Relaxed structures: InGa3N4

In InGa3N4, one N atom in 16 (next to 2 Ga and 2 In) was replaced by C or As. All runs used one cell of 32 atoms, in which the atoms and the lattice relaxed.

InGa3N4 (P-4m2), relaxed in r2SCAN+rVV10:
{"group": "P-4m2", "cell": {"a": 3.25, "c": 9.277}, "sites": [["Ga", "1a", 0, 0, 0], ["Ga", "2f", 0.5, 0.5, 0.2354], ["In", "1d", 0, 0, 0.5], ["N", "2g", 0, 0.5, 0.1176], ["N", "2g", 0, 0.5, 0.6481]]}

InGa3N4 (P-4m2), relaxed in HSE06:
{"group": "P-4m2", "cell": {"a": 3.257, "c": 9.285}, "sites": [["Ga", "1a", 0, 0, 0], ["Ga", "2f", 0.5, 0.5, 0.2359], ["In", "1d", 0, 0, 0.5], ["N", "2g", 0, 0.5, 0.1179], ["N", "2g", 0, 0.5, 0.6469]]}

C substituting for N (next to 2 Ga and 2 In) in InGa3N4 (P-4m2), 1 in 16, relaxed in r2SCAN:
32
Lattice="0 6.4855 0 -6.5203 0 0 3.2602 3.2427 9.3893" pbc="T T T"
Ga 0 0.008 0.019
Ga 0 3.234 0.019
N -3.26 1.621 1.103
N 0 1.621 1.133
N -3.26 4.864 1.083
N 0 4.864 1.11
Ga -4.881 1.621 2.212
Ga -1.64 1.621 2.212
Ga -4.879 4.864 2.194
Ga -1.642 4.864 2.194
N -4.873 3.254 3.292
N -1.647 3.254 3.292
N -4.873 6.474 3.292
N -1.647 6.474 3.292
In -3.26 3.236 4.702
In 0 3.226 4.652
In -3.26 6.492 4.702
In 0 6.502 4.652
N -3.26 4.864 6.082
N 0 4.864 6.075
N -3.26 8.107 6.094
C 0 8.107 6.095
Ga -1.641 4.864 7.181
Ga 1.641 4.864 7.181
Ga -1.638 8.107 7.196
Ga 1.638 8.107 7.196
N -1.644 3.256 8.304
N 1.644 3.256 8.304
N -1.644 6.473 8.304
N 1.644 6.473 8.304
Ga 0 3.247 9.381
Ga 0 6.481 9.381

C substituting for N (next to 2 Ga and 2 In) in InGa3N4 (P-4m2), 1 in 16, relaxed in PBEsol:
32
Lattice="0 6.4797 0 -6.5159 0 0 3.2579 3.2398 9.3812" pbc="T T T"
Ga 0 0.009 0.019
Ga 0 3.231 0.019
N -3.258 1.62 1.104
N 0 1.62 1.134
N -3.258 4.86 1.083
N 0 4.86 1.111
Ga -4.877 1.62 2.213
Ga -1.638 1.62 2.213
Ga -4.876 4.86 2.195
Ga -1.64 4.86 2.195
N -4.87 3.251 3.293
N -1.646 3.251 3.293
N -4.87 6.468 3.293
N -1.646 6.468 3.293
In 0 3.221 4.65
In 0 6.498 4.65
In -3.258 3.233 4.698
In -3.258 6.486 4.698
N -3.258 4.86 6.073
N 0 4.86 6.067
N -3.258 8.1 6.086
C 0 8.1 6.086
Ga -1.639 4.86 7.17
Ga 1.639 4.86 7.17
Ga -1.635 8.1 7.185
Ga 1.635 8.1 7.185
N -1.643 3.252 8.295
N 1.643 3.252 8.295
N -1.643 6.467 8.295
N 1.643 6.467 8.295
Ga 0 3.244 9.372
Ga 0 6.475 9.372

C substituting for N (next to 2 Ga and 2 In) in InGa3N4 (P-4m2), 1 in 16, relaxed in r2SCAN+rVV10:
32
Lattice="0 6.4687 0 -6.5042 0 0 3.2521 3.2344 9.3705" pbc="T T T"
Ga 0 0.009 0.019
Ga 0 3.226 0.019
N -3.252 1.617 1.101
N 0 1.617 1.131
N -3.252 4.852 1.08
N 0 4.852 1.108
Ga -4.868 1.617 2.207
Ga -1.636 1.617 2.207
Ga -4.866 4.852 2.189
Ga -1.638 4.852 2.189
N -4.861 3.246 3.285
N -1.643 3.246 3.285
N -4.861 6.457 3.285
N -1.643 6.457 3.285
In 0 3.218 4.643
In 0 6.485 4.643
In -3.252 3.228 4.693
In -3.252 6.475 4.693
N -3.252 4.852 6.07
N 0 4.852 6.063
N -3.252 8.086 6.083
C 0 8.086 6.083
Ga -1.636 4.852 7.166
Ga 1.636 4.852 7.166
Ga -1.634 8.086 7.183
Ga 1.634 8.086 7.183
N -1.64 3.247 8.287
N 1.64 3.247 8.287
N -1.64 6.456 8.287
N 1.64 6.456 8.287
Ga 0 3.239 9.361
Ga 0 6.464 9.361

C substituting for N (next to 2 Ga and 2 In) in InGa3N4 (P-4m2), 1 in 16, relaxed in HSE06:
32
Lattice="0 6.4835 0 -6.5283 0 0 3.2641 3.2417 9.366" pbc="T T T"
Ga 0 0.009 0.019
Ga 0 3.233 0.019
N -3.264 1.621 1.102
N 0 1.621 1.132
N -3.264 4.863 1.083
N 0 4.863 1.11
Ga -4.885 1.621 2.207
Ga -1.643 1.621 2.207
Ga -4.884 4.863 2.191
Ga -1.644 4.863 2.191
N -4.879 3.252 3.292
N -1.65 3.252 3.292
N -4.879 6.473 3.292
N -1.65 6.473 3.292
In 0 3.225 4.632
In 0 6.5 4.632
In -3.264 3.235 4.69
In -3.264 6.491 4.69
N -3.264 4.863 6.057
N 0 4.863 6.052
N -3.264 8.104 6.07
C 0 8.104 6.085
Ga -1.646 4.863 7.161
Ga 1.646 4.863 7.161
Ga -1.647 8.104 7.176
Ga 1.647 8.104 7.176
N -1.646 3.255 8.283
N 1.646 3.255 8.283
N -1.646 6.47 8.283
N 1.646 6.47 8.283
Ga 0 3.246 9.356
Ga 0 6.48 9.356

As substituting for N (next to 2 Ga and 2 In) in InGa3N4 (P-4m2), 1 in 16, relaxed in r2SCAN:
32
Lattice="0 6.6041 0 -6.6445 0 0 3.3222 3.3021 9.3982" pbc="T T T"
Ga 0 0.052 0.093
Ga 0 3.25 0.093
N -3.322 4.953 1.009
N -3.322 1.651 1.096
N 0 4.953 1.122
N 0 1.651 1.215
Ga -4.922 4.953 2.135
Ga -1.723 4.953 2.135
Ga -4.947 1.651 2.222
Ga -1.697 1.651 2.222
N -4.905 3.338 3.244
N -1.739 3.338 3.244
N -4.905 6.568 3.244
N -1.739 6.568 3.244
In 0 3.477 4.465
In 0 6.429 4.465
In -3.322 3.296 4.725
In -3.322 6.611 4.725
N -3.322 4.953 6.09
N 0 4.953 6.089
N -3.322 8.255 6.126
As 0 8.255 6.051
Ga -1.664 4.953 7.172
Ga 1.664 4.953 7.172
Ga -1.856 8.255 7.377
Ga 1.856 8.255 7.377
N -1.708 3.35 8.366
N 1.708 3.35 8.366
N -1.708 6.557 8.366
N 1.708 6.557 8.366
Ga 0 3.324 9.377
Ga 0 6.583 9.377

As substituting for N (next to 2 Ga and 2 In) in InGa3N4 (P-4m2), 1 in 16, relaxed in PBEsol:
32
Lattice="0 6.5924 0 -6.6433 0 0 3.3216 3.2962 9.401" pbc="T T T"
Ga 0 0.053 0.094
Ga 0 3.243 0.094
N -3.322 4.944 1.008
N -3.322 1.648 1.097
N 0 4.944 1.124
N 0 1.648 1.221
Ga -4.92 4.944 2.137
Ga -1.723 4.944 2.137
Ga -4.945 1.648 2.226
Ga -1.698 1.648 2.226
N -4.902 3.332 3.249
N -1.741 3.332 3.249
N -4.902 6.557 3.249
N -1.741 6.557 3.249
In 0 3.471 4.459
In 0 6.417 4.459
In -3.322 3.29 4.726
In -3.322 6.598 4.726
N -3.322 4.944 6.089
N 0 4.944 6.088
N -3.322 8.24 6.122
As 0 8.24 6.057
Ga -1.666 4.944 7.17
Ga 1.666 4.944 7.17
Ga -1.862 8.24 7.382
Ga 1.862 8.24 7.382
N -1.708 3.346 8.367
N 1.708 3.346 8.367
N -1.708 6.543 8.367
N 1.708 6.543 8.367
Ga 0 3.318 9.378
Ga 0 6.57 9.378

As substituting for N (next to 2 Ga and 2 In) in InGa3N4 (P-4m2), 1 in 16, relaxed in r2SCAN+rVV10:
32
Lattice="0 6.5883 0 -6.6288 0 0 3.3144 3.2942 9.3734" pbc="T T T"
Ga 0 0.053 0.094
Ga 0 3.241 0.094
N -3.314 4.941 1.003
N -3.314 1.647 1.092
N 0 4.941 1.119
N 0 1.647 1.215
Ga -4.909 4.941 2.127
Ga -1.72 4.941 2.127
Ga -4.935 1.647 2.217
Ga -1.694 1.647 2.217
N -4.892 3.331 3.235
N -1.737 3.331 3.235
N -4.892 6.552 3.235
N -1.737 6.552 3.235
In 0 3.47 4.451
In 0 6.413 4.451
In -3.314 3.287 4.713
In -3.314 6.595 4.713
As 0 8.235 6.035
N -3.314 4.941 6.075
N 0 4.941 6.074
N -3.314 8.235 6.11
Ga -1.66 4.941 7.152
Ga 1.66 4.941 7.152
Ga -1.852 8.235 7.36
Ga 1.852 8.235 7.36
N -1.705 3.343 8.345
N 1.705 3.343 8.345
N -1.705 6.54 8.345
N 1.705 6.54 8.345
Ga 0 3.317 9.351
Ga 0 6.566 9.351

As substituting for N (next to 2 Ga and 2 In) in InGa3N4 (P-4m2), 1 in 16, relaxed in HSE06:
32
Lattice="0 6.6008 0 -6.6424 0 0 3.3212 3.3004 9.3877" pbc="T T T"
Ga 0 0.054 0.093
Ga 0 3.247 0.093
N -3.321 4.951 1.011
N -3.321 1.65 1.096
N 0 4.951 1.123
N 0 1.65 1.217
Ga -4.921 4.951 2.137
Ga -1.722 4.951 2.137
Ga -4.945 1.65 2.223
Ga -1.697 1.65 2.223
N -4.905 3.336 3.25
N -1.738 3.336 3.25
N -4.905 6.565 3.25
N -1.738 6.565 3.25
In 0 3.471 4.459
In 0 6.431 4.459
In -3.321 3.295 4.719
In -3.321 6.607 4.719
As 0 8.251 6.046
N -3.321 4.951 6.073
N 0 4.951 6.066
N -3.321 8.251 6.108
Ga -1.664 4.951 7.157
Ga 1.664 4.951 7.157
Ga -1.86 8.251 7.369
Ga 1.86 8.251 7.369
N -1.708 3.349 8.354
N 1.708 3.349 8.354
N -1.708 6.553 8.354
N 1.708 6.553 8.354
Ga 0 3.322 9.366
Ga 0 6.58 9.366
